Relaxed structures: IrCo3

In IrCo3, every Ir atom was replaced by Ti, Mn, Fe or W. Each began in the structure of IrCo3, and the atoms and the lattice relaxed within its symmetry.

TiCo3 (Pm-3m), spin-polarized, relaxed in PBE (VASP):
{"group": "Pm-3m", "cell": {"a": 3.602}, "sites": [["Co", "3d", 0, 0, 0.5], ["Ti", "1b", 0.5, 0.5, 0.5]]}

WCo3 (Pm-3m), spin-polarized, relaxed in PBE (VASP):
{"group": "Pm-3m", "cell": {"a": 3.594}, "sites": [["Co", "3d", 0, 0, 0.5], ["W", "1b", 0.5, 0.5, 0.5]]}

MnCo3 (Pm-3m), held on the lattice of IrCo3, spin-polarized, relaxed in PBE (VASP):
{"group": "Pm-3m", "cell": {"a": 3.625}, "sites": [["Co", "3d", 0, 0, 0.5], ["Mn", "1b", 0.5, 0.5, 0.5]]}
